Relaxed structures: In3GaO6

In In3GaO6, a fraction x of the Ga atoms was replaced by Sc. Every composition used one cell of 20 atoms with 2 of these sites, and the atoms and the lattice relaxed.

ScIn3O6 (R32), relaxed in PBEsol (VASP):
{"group": "R32", "cell": {"a": 5.462, "c": 29.031}, "sites": [["In", "6c", 0, 0, 0.197], ["In", "6c", 0, 0, 0.3039], ["In", "6c", 0, 0, 0.4459], ["O", "9d", 0, 0.2887, 0], ["O", "9e", 0, 0.2954, 0.5], ["O", "18f", 0.0107, 0.7035, 0.7494], ["Sc", "6c", 0, 0, 0.0526]]}
